RbK2InCl4 (P2/m)

The starting structure is a calculated one from the Alexandria database (agm004781680).

How was it computed?
r2SCAN: meta-GGA DFT (our DFT code), gave the structure
HSE06: hybrid DFT (our DFT code), at the r2SCAN geometry
PBEsol: plane-wave DFT (our DFT code), relaxed for itself

Computing times, on virtual CPUs of a shared AMD EPYC server
Method | k-points | One run
r2SCAN (our DFT code) | 3×6×3 | 35 s on 1 CPU
PBEsol (our DFT code) | 3×6×3 | 20 s on 1 CPU
MVS (VASP) | 3×6×3 | not given
mBJ (VASP) | 3×6×3 | not given
HISS (our DFT code) | 2×3×2 | 44 s on 1 CPU
HSE06 (our DFT code) | 2×3×2 | 37 s on 1 CPU
HSE06+BSE (VASP) | 3×5×3 | not given
One run is the wall time to compute the 8-atom cell from scratch, at fixed geometry with those k-points, plus any analysis of its bands, orbitals and charges, which differs between methods. The time of a method with +BSE in its name includes its semilocal bands and screening, but not the run whose gap it borrows.

What does the calculation predict?
Band gap (eV): r2SCAN gives 3.78, HSE06 gives 4.31, PBEsol gives 3.30
Formation energy (eV/atom): r2SCAN gives −1.900, PBEsol gives −1.686
Volume per atom (Å³): r2SCAN gives 32.74, PBEsol gives 31.68
Bulk modulus (GPa): PBEsol gives 19
Harmonic-mean electron mass (m_e): r2SCAN gives 0.703, PBEsol gives 0.653
Mean electronic permittivity: r2SCAN gives 2.73, PBEsol gives 2.92

In r2SCAN the gap is indirect; the valence edge is mainly In s and Cl p; the conduction edge is mainly In p. Excitons were added by the Bethe-Salpeter equation (HSE06+BSE, in VASP), on PBEsol bands moved rigidly to the gap of HSE06. In tests, such excitons' binding energies lay up to 35% above those of published calculations. The ions are held still. In a polar crystal their screening weakens the real binding, at times severalfold if it is well under 1 eV. The equation's k-mesh and limited bands can put its refractive index 5% off, or 10% near the absorption edge. HSE06's gap is often 1 to 3 eV too narrow in a wide-gap crystal, and about 1 eV in a thin film, which puts the excitons too low by as much, and an index up to 15% too high. In HSE06+BSE, the lowest direct exciton's binding energy is 1.05 eV, the lowest bright exciton's energy is 3.33 eV and the mean refractive index at 589 nm is 1.99. The binding energy counts from the smallest direct gap, and that exciton is bright.

What is known of its stability?
At 0 K, r2SCAN finds a vibration that is very soft or unstable, though PBEsol finds no imaginary vibration at the zone centre.

Where are the atoms?
data_RbK2InCl4
_symmetry_space_group_name_H-M 'P2/m'
_symmetry_Int_Tables_number 10
_cell_length_a 7.8
_cell_length_b 4.513
_cell_length_c 7.882
_cell_angle_alpha 90
_cell_angle_beta 109.25
_cell_angle_gamma 90
loop_
_atom_site_label
_atom_site_fract_x
_atom_site_fract_y
_atom_site_fract_z
Cl1 0.2494 0 0.7399
Cl2 0.2573 0.5 0.2613
K1 0 0.5 0.5
K2 0.5 0 0.5
Rb1 0 0 0
In1 0.5 0.5 0

Rb has 6 Cl at 3.26 Å; K has 6 Cl at 3.14 to 3.17 Å; In has 6 Cl at 3.22 to 3.24 Å.